Computed properties of Sr2FeO2Cl2 (I4/mmm)

Sr2FeO2Cl2 was derived from Sr2CoO2Cl2 (I4/mmm) by replacing Co by Fe.

How was it computed?
Structure relaxed by r2SCAN in our DFT code. Relaxed separately: PBEsol (our DFT code).

Computing times, on virtual CPUs of a shared AMD EPYC server
Method | k-points | One run
r2SCAN (our DFT code) | 9×9×9 | 1.9 min on 1 CPU
PBEsol (our DFT code) | 9×9×9 | 63 s on 1 CPU
r2SCAN-L (VASP) | 9×9×9 | not given
r2SCAN+rVV10 (our DFT code) | 9×9×9 | 61 s on 1 CPU
PBEsol+DMFT (w2dynamics) | 8×8×8 | not given
One run is the wall time to compute the 7-atom cell from scratch, at fixed geometry with those k-points, plus any analysis of its bands, orbitals and charges, which differs between methods. DMFT's k-points and times are for primitive cells, which can have fewer atoms, and one run covers its bands and all the iterations of its loop.

r2SCAN tends to overstate a metal's moments. r2SCAN often misses the gap of magnetic compounds like this one. Bulk Sr2FeO2Cl2 was computed with parallel spins. At its relaxed geometry under PBEsol, the lower of two antiparallel starts ends within 15 meV per magnetic atom, so the true order is left open.

Where are the atoms?
The crystal is tetragonal (I4/mmm). Its primitive cell in JSON:
{"lattice_angstrom": [[0.0, -4.0457, 0.0], [-4.0457, 0.0, 0.0], [2.0228, -2.0228, -7.6691]], "species": ["O", "O", "Cl", "Cl", "Fe", "Sr", "Sr"], "fractional": [[0.5, 0.0, 0.0], [0.0, 0.5, 0.0], [0.1809, 0.8191, 0.6382], [0.8191, 0.1809, 0.3618], [0.0, 0.0, 0.0], [0.3924, 0.6076, 0.2152], [0.6076, 0.3924, 0.7848]]}

What is known of its stability?
At 0 K, r2SCAN finds no imaginary vibration at the zone centre.

What does the calculation predict?
Property | Method and value
Formation energy (eV/atom) | r2SCAN gives −2.467, PBEsol gives −2.219
Spin moment per atom (μB) | r2SCAN gives 0.54, PBEsol gives 0.47
Volume per atom (Å³) | r2SCAN gives 17.93, PBEsol gives 17.14
Bulk modulus (GPa) | PBEsol gives 64

It has no band gap in r2SCAN, and the states at the Fermi level are mainly Fe d. The hybrid HSE06 in our DFT code has no result, as its electronic state failed the program's own checks. The hybrid HSE06 in the program VASP has no result, as it failed a test of convergence. Dynamical mean-field theory (PBEsol+DMFT in w2dynamics; U = 7.2 eV and J = 0.82 eV on Fe d; a static U of 4 eV on Cl p and 8 eV on O p) describes the paramagnet at 600 K. Such results depend on U and J, and a gap is typically 0.6 eV off. The paramagnet is an insulator, whose states are 78% Fe d just below the gap and 73% just above. It has a gap of about 2.8 eV and unscreened d moments of up to 3.8 μB.